Computed properties of AlIn2Se3 (P1)

AlIn2Se3 was modelled from InSe (R3m) by replacing 33.3% of the In by Al in an ordered pattern.

Method
We optimised the atoms and lattice with plane-wave HSE06+D3 in VASP. We then ran G0W0@r2SCAN (VASP) on the result. For comparison we relaxed it with r2SCAN+D3(BJ) (VASP).

Computing times, on virtual CPUs of a shared AMD EPYC server
Method | k-points | One run
HSE06+D3 (VASP) | 3×3×2 | 15 min on 16 CPUs
r2SCAN+D3(BJ) (VASP) | 5×5×3 | 3.3 min on 8 CPUs
r2SCAN+rVV10 (VASP) | 5×5×3 | 8.3 min on 4 CPUs
TM (VASP) | 5×5×3 | 5.5 min on 4 CPUs
G0W0@r2SCAN (VASP) | 3×3×2 | 32 min on 16 CPUs
One run is the wall time to compute the 12-atom cell from scratch, at fixed geometry with those k-points, plus any analysis of its bands, orbitals and charges, which differs between methods. Semilocal runs correct the energies, forces and stresses of HSE06+D3 (VASP) for a coarse k-mesh, and a single run's time leaves them out.

The G0W0@r2SCAN gap is rough, as its basis and k-mesh aren't fully converged. HSE06+D3 (VASP): In tests on layered crystals, this functional mostly had a layer's own lattice within 1%, but put the layers 2 to 3% too far apart. The HSE06+D3 k-mesh is coarse, which can put its gap about 0.1 eV off.

Structure
Triclinic, P1 (No. 1), with a = 6.793 Å, b = 6.794 Å, c = 8.825 Å, α = 97.4°, β = 97.4°, γ = 120.0°
Se (0.361, 0.370, 0.133), (0.718, 0.035, 0.133), (0.054, 0.728, 0.134), (0.860, 0.519, 0.529), (0.168, 0.184, 0.531), (0.503, 0.827, 0.530)
In (0.899, 0.899, 0.699), (0.557, 0.223, 0.669), (0.321, 0.655, 0.965), (0.665, 0.332, 0.994)
Al (0.216, 0.550, 0.649), (0.004, 0.004, 0.014)

Properties
Property | Method and value
Band gap (eV) | HSE06+D3 gives 1.83, G0W0@r2SCAN gives 2.15, r2SCAN+D3(BJ) gives 1.40
Formation energy (eV/atom) | r2SCAN+D3(BJ) gives −0.732
Volume per atom (Å³) | HSE06+D3 gives 28.41, r2SCAN+D3(BJ) gives 27.89
Harmonic-mean electron mass (m_e) | r2SCAN+D3(BJ) gives 0.163
Harmonic-mean hole mass (m_e) | r2SCAN+D3(BJ) gives 0.33

In HSE06+D3 the gap is direct; the valence edge is mainly Se p. Rev-vdW-DF2 in the program VASP disagrees on the band gap, giving 0.69 eV.

Stability
At 0 K, the machine-learned potential MACE-MPA-0+D3(BJ) finds no imaginary vibration in a supercell of 48 atoms.